HfGe2SiO8 (P3m1)

This crystal was built from SnGe2SiO8 (P3m1; itself made from SiO2 by substitution) by replacing Sn by Hf.

How was it computed?
Our DFT code relaxed the cell in PBEsol, with our DFT code's soft PAW datasets, plane waves to 420 eV, Gaussian smearing of 0.02 eV. That geometry also served for the hybrid HSE06 (VASP). A copy was also relaxed with the machine-learned potential MACE-MPA-0+D3(BJ).

Computing times, on virtual CPUs of a shared Intel Xeon (Granite Rapids) server
Method | k-points | One run
PBEsol (our DFT code) | 5×5×3 | 77 s on 1 CPU
r2SCAN (VASP) | 5×5×3 | not given
HSE06 (VASP) | 3×3×2 | not given
MACE-MPA-0+D3(BJ) | n/a | under 1 s on 1 CPU
One run is the wall time to compute the 12-atom cell from scratch, at fixed geometry with those k-points, plus any analysis of its bands, orbitals and charges, which differs between methods.

A machine-learned potential finds that this structure, once disturbed, distorts and gains at least 42 meV per atom.

Where are the atoms?
{"space_group": "P3m1 (No. 156)", "abc_angstrom": [5.695, 5.695, 9.381], "angles": [90, 90, 120], "sites": [["O", "3d", 0, 0.5, 0.99], ["O", "3d", 0.5132, 0.0263, 0.5165], ["O", "1c", 0.6667, 0.3333, 0.7483], ["O", "1b", 0.3333, 0.6667, 0.234], ["Si", "1c", 0.6667, 0.3333, 0.5765], ["Ge", "1c", 0.6667, 0.3333, 0.9318], ["Ge", "1b", 0.3333, 0.6667, 0.0495], ["Hf", "1b", 0.3333, 0.6667, 0.4404]]}

What is known of its stability?
At 0 K, PBEsol finds it unstable, with imaginary vibration at the zone centre (down to 132i cm⁻¹).

What does the calculation predict?
Property | Method and value
Band gap (eV) | PBEsol gives 3.21, HSE06 gives 5.12
Formation energy (eV/atom) | PBEsol gives −2.286
Volume per atom (Å³) | PBEsol gives 21.96, MACE-MPA-0+D3(BJ) gives 22.26
Harmonic-mean electron mass (m_e) | PBEsol gives 0.533

In PBEsol the gap is direct; the valence edge is mainly O p; the conduction edge is mainly Ge s and O s.